Relaxed structures: Ga2Al5P4As3

One point defect at a time was put into Ga2Al5P4As3: Al vacancy (site 5 of 5); H interstitial. The perfect cell has 28 atoms. Its lattice was held, and the atoms relaxed.

Ga2Al5P4As3 (P1), relaxed in PBEsol (our DFT code):
28
Lattice="0.0001 -7.8543 -0.0001 8.5462 -1.9637 0.0026 -3.5957 3.9273 8.9098" pbc="T T T"
As 7.238 -7.854 0.292
As 7.238 -3.927 0.292
Ga 3.1 -5.891 1.313
Ga 3.1 -1.964 1.313
P 1.796 -3.927 1.624
P 1.796 0 1.625
Al 6.354 -7.854 2.571
Al 6.354 -3.927 2.571
As 4.953 -5.891 2.903
As 4.953 -1.963 2.903
Al 0.897 -3.927 3.829
Al 0.897 0 3.829
P -0.419 -5.89 4.14
P -0.419 -1.963 4.14
Al 4.009 -5.891 5.157
Al 4.009 -1.964 5.157
P 2.683 -3.927 5.405
P 2.683 0 5.405
Ga -1.4 -1.964 6.298
Ga -1.4 1.963 6.298
P 5.849 -5.891 6.654
P 5.849 -1.964 6.654
Al 1.795 -3.927 7.596
Al 1.794 0 7.596
As 0.4 -1.964 7.949
As 0.4 1.964 7.949
Al -3.5 -3.927 8.884
Al -3.5 0 8.884

Ga2Al5P4As3 (P1), relaxed in r2SCAN (VASP):
28
Lattice="0 -7.8618 0 8.5583 -1.9655 0.0006 -3.6029 3.9309 8.9143" pbc="T T T"
As 7.247 -7.862 0.293
As 7.247 -3.931 0.293
Ga 3.104 -5.895 1.309
Ga 3.104 -1.965 1.309
P 1.794 -3.93 1.624
P 1.794 0.001 1.624
Al 6.36 -7.861 2.572
Al 6.36 -3.93 2.572
As 4.962 -5.896 2.903
As 4.962 -1.965 2.903
Al 0.898 -3.931 3.832
Al 0.898 0 3.832
P -0.421 -5.896 4.138
P -0.421 -1.965 4.138
Al 4.015 -5.896 5.155
Al 4.015 -1.965 5.155
P 2.687 -3.931 5.407
P 2.687 0 5.407
Ga -1.403 -1.968 6.303
Ga -1.403 1.963 6.303
P 5.85 -5.898 6.659
P 5.85 -1.967 6.659
Al 1.799 -3.931 7.598
Al 1.799 0 7.598
As 0.407 -1.965 7.95
As 0.407 1.965 7.95
Al -3.513 -3.931 8.891
Al -3.513 0 8.891

A neutral Al vacancy (site 5 of 5) in Ga2Al5P4As3 (P1), 28-atom cell, spin-polarized, relaxed in PBEsol (our DFT code):
27
Lattice="0.0001 -7.8543 -0.0001 8.5462 -1.9637 0.0026 -3.5957 3.9273 8.9098" pbc="T T T"
Al 0.12 -7.86 0.006
As 7.244 -7.849 0.29
As 7.227 -3.932 0.284
Ga 3.061 -5.935 1.346
Ga 3.073 -1.916 1.345
P 1.819 -3.92 1.615
P 1.738 -0.003 1.733
Al 6.406 -7.854 2.596
Al 6.385 -3.929 2.595
As 4.947 -5.898 2.92
As 4.961 -1.956 2.908
Al 0.94 -3.925 3.831
P -0.354 -5.882 4.129
P -0.374 -1.978 4.128
Al 3.952 -5.951 5.176
Al 3.97 -1.898 5.164
P 2.552 -0.002 5.308
P 2.72 -3.918 5.411
Ga -1.396 -1.975 6.245
Ga -1.368 1.964 6.256
P 5.861 -1.954 6.632
P 5.842 -5.91 6.657
Al 1.797 -0.004 7.539
Al 1.796 -3.92 7.589
As 0.374 -1.966 7.957
As 0.396 1.97 7.959
Al -3.479 0.005 8.87

A neutral Al vacancy (site 5 of 5) in Ga2Al5P4As3 (P1), 28-atom cell, spin-polarized, relaxed in r2SCAN (VASP) (doubtful):
27
Lattice="0 -7.8618 0 8.5583 -1.9655 0.0006 -3.6029 3.9309 8.9143" pbc="T T T"
As 7.237 -7.85 0.301
As 7.228 -3.942 0.3
Ga 3.091 -5.884 1.331
Ga 3.103 -1.972 1.331
P 1.819 -0.001 1.53
P 1.789 -3.924 1.622
Al 6.397 -7.857 2.602
Al 6.39 -3.931 2.605
As 4.956 -5.896 2.903
As 4.972 -1.962 2.904
Al 0.908 -3.933 3.837
P -0.396 -5.874 4.136
P -0.403 -1.997 4.142
Al 3.994 -5.892 5.148
Al 4.013 -1.972 5.151
P 2.691 -3.927 5.415
P 2.74 -0.006 5.483
Ga -1.405 -1.976 6.257
Ga -1.394 1.973 6.257
P 5.834 -5.904 6.657
P 5.863 -1.961 6.65
Al 1.794 -3.929 7.605
Al 1.757 -0.002 7.612
As 0.376 -1.979 7.95
As 0.385 1.979 7.948
Al -3.55 -3.932 8.881
Al -3.511 0.002 8.877

A neutral H interstitial in Ga2Al5P4As3 (P1), 28-atom cell, relaxed in PBEsol (our DFT code):
29
Lattice="0.0001 -7.8543 -0.0001 8.5462 -1.9637 0.0026 -3.5957 3.9273 8.9098" pbc="T T T"
As 7.257 -7.901 0.296
As 7.141 -4.024 0.282
Ga 3.33 -5.505 1.256
Ga 3.16 -2.013 1.298
H 2.236 -6.875 1.553
P 1.747 -3.855 1.642
P 1.558 -0.37 1.68
Al 6.367 -7.887 2.562
Al 6.375 -3.949 2.592
As 5.002 -5.91 2.941
As 4.968 -1.988 2.915
Al 0.887 -3.956 3.86
Al 0.827 -0.089 3.92
P -0.42 -5.93 4.137
P -0.462 -2.033 4.207
Al 3.983 -5.909 5.156
Al 3.998 -1.986 5.157
P 2.679 -3.947 5.412
P 2.686 -0.022 5.378
Ga -1.48 -2.021 6.327
Ga -1.414 1.93 6.288
P 5.808 -5.958 6.661
P 5.833 -1.99 6.654
Al 1.762 -0.037 7.54
Al 1.812 -3.961 7.607
As 0.395 -2.002 7.889
As 0.397 1.939 7.926
Al 4.932 1.84 8.847
Al -3.515 -0.024 8.87

A neutral H interstitial in Ga2Al5P4As3 (P1), 28-atom cell, relaxed in r2SCAN (VASP):
29
Lattice="0 -7.8618 0 8.5583 -1.9655 0.0006 -3.6029 3.9309 8.9143" pbc="T T T"
As 7.258 -7.908 0.298
As 7.158 -4.02 0.283
Ga 3.329 -5.525 1.254
Ga 3.151 -2.021 1.299
H 2.263 -6.896 1.548
P 1.749 -3.873 1.638
P 1.564 -0.361 1.678
Al 6.368 -7.893 2.565
Al 6.38 -3.95 2.592
As 5.009 -5.911 2.939
As 4.97 -1.99 2.913
Al 0.887 -3.963 3.86
Al 0.831 -0.089 3.916
P -0.424 -5.938 4.137
P -0.461 -2.032 4.201
Al 3.991 -5.916 5.153
Al 4.001 -1.99 5.154
P 2.682 -3.953 5.414
P 2.688 -0.022 5.381
Ga -1.477 -2.019 6.33
Ga -1.418 1.932 6.297
P 5.81 -5.959 6.667
P 5.831 -1.993 6.66
Al 1.771 -0.031 7.547
Al 1.808 -3.963 7.608
As 0.404 -1.995 7.89
As 0.4 1.941 7.933
Al -3.531 -0.028 8.879
Al 4.938 1.851 8.855
